Monoclinic TaNbVN3 from first principles

The starting structure is that of NbN (P-6m2), with 1/3 of the Nb replaced by Ta and 1/3 of the Nb replaced by V in one ordered arrangement.

Our DFT code relaxed the cell in r2SCAN, with our DFT code's soft PAW datasets, plane waves to 500 eV, Gaussian smearing of 0.1 eV. That geometry also served for LDA (VASP). A copy was also relaxed with PBEsol (our DFT code) and the machine-learned potential PET-OMAD-S.

Computing times, on virtual CPUs of a shared AMD EPYC server
Method | k-points | One run
r2SCAN (our DFT code) | 14×14×7 | 2.7 min on 1 CPU
PBEsol (our DFT code) | 14×14×7 | 93 s on 1 CPU
LDA (VASP) | 14×14×7 | not given
SCAN+rVV10 (VASP) | 14×14×7 | not given
r2SCAN+SOC (our DFT code) | 14×14×7 | 2.8 min on 2 CPUs
HSE06 (our DFT code) | 11×11×6 | 82 s on 4 CPUs
HSE12s (our DFT code) | 11×11×6 | 2.1 min on 4 CPUs
PET-OMAD-S | n/a | under 1 s on 1 CPU
PBEsol+DMFT (w2dynamics) | 12×12×6 | not given
One run is the wall time to compute the 6-atom cell from scratch, at fixed geometry with those k-points, plus any analysis of its bands, orbitals and charges, which differs between methods. DMFT's k-points and times are for primitive cells, which can have fewer atoms, and one run covers its bands and all the iterations of its loop.

The density of states is a broadened average over interpolated bands, and can be 20% or more from the value at the Fermi level itself.

The crystal is monoclinic (Cm). Its primitive cell in extended XYZ format, in Å:
6
Lattice="3.7511 -1.448 -0.0029 3.7511 1.448 -0.0029 -1.2124 0 5.5911" pbc="T T T"
N 3.078 0 4.928
N 6.397 0 1.244
N 1.015 0 3.125
V 6.335 0 3.421
Nb 4.245 0 1.594
Ta 0.944 0 5.236

Property | r2SCAN | PBEsol | PET-OMAD-S | LDA
Formation energy (eV/atom) | −1.306 | −1.307 | −1.337 | n/a
Volume per atom (Å³) | 10.12 | 9.95 | 9.97 | n/a
Bulk modulus (GPa) | n/a | 347 | 307 | n/a
Density of states at E_F (states/eV per atom) | 0.08 | 0.13 | n/a | 0.15
Shear modulus (GPa) | n/a | 238 | 207 | n/a
Debye temperature from elasticity (K) | n/a | 739 | 690 | n/a
Highest phonon at Γ (cm⁻¹) | n/a | 677 | 660 | n/a

It has no band gap in r2SCAN, and the states at the Fermi level are mainly V d and Nb d. It has none in HSE06 or HSE12s either. Dynamical mean-field theory (PBEsol+DMFT in w2dynamics; U = 3.1 eV and J = 0.48 eV on Nb d; U = 5.8 eV and J = 0.64 eV on V d; a static U of 6 eV on N p) describes the paramagnet at 600 K. Such results depend on U and J, and some true Mott insulators stay metals. The paramagnet is a Fermi liquid. It has a mass enhancement of 1.2 and no large unscreened d moment.

At 0 K, PBEsol finds no imaginary vibration in a supercell of 300 atoms.